Relaxed structures: HfO2

Biaxial strain was applied to HfO2 in the (001) plane. Positive strain is tensile. The atoms and the rest of the lattice relaxed, so that the only stress is the imposed one.

HfO2 (P42/mnm), +1.2% biaxial strain in the (001) plane, relaxed in PBE (VASP):
{"group": "P4_2/mnm", "cell": {"a": 4.918, "c": 3.202}, "sites": [["Hf", "2a", 0, 0, 0], ["O", "4f", 0.1949, 0.8051, 0.5]]}

HfO2 (P42/mnm), +2.4% biaxial strain in the (001) plane, relaxed in PBE (VASP):
{"group": "P4_2/mnm", "cell": {"a": 4.976, "c": 3.181}, "sites": [["Hf", "2a", 0, 0, 0], ["O", "4f", 0.1948, 0.8052, 0.5]]}

HfO2 (P42/mnm), +3.6% biaxial strain in the (001) plane, relaxed in PBE (VASP):
{"group": "P4_2/mnm", "cell": {"a": 5.034, "c": 3.162}, "sites": [["Hf", "2a", 0, 0, 0], ["O", "4f", 0.1944, 0.8056, 0.5]]}

HfO2 (P42/mnm), +3.6% biaxial strain in the (001) plane, other dimensions held, relaxed in PBE (VASP):
{"group": "P4_2/mnm", "cell": {"a": 5.034, "c": 3.224}, "sites": [["Hf", "2a", 0, 0, 0], ["O", "4f", 0.1932, 0.8068, 0.5]]}
